Relaxed structures: FeP

In FeP, every Fe atom was replaced by Cr, Mn or Co. Each began in the structure of FeP, and the atoms and the lattice relaxed within its symmetry.

CrP (Pnma), relaxed in PBEsol (VASP):
{"group": "Pnma", "cell": {"a": 5.281, "b": 3.017, "c": 5.889}, "sites": [["Cr", "4c", 0.0088, 0.25, 0.3105], ["P", "4c", 0.1816, 0.25, 0.936]]}

MnP (Pnma), relaxed in PBEsol (VASP):
{"group": "Pnma", "cell": {"a": 5.248, "b": 2.899, "c": 5.82}, "sites": [["Mn", "4c", 0.0045, 0.25, 0.3024], ["P", "4c", 0.1885, 0.25, 0.9393]]}
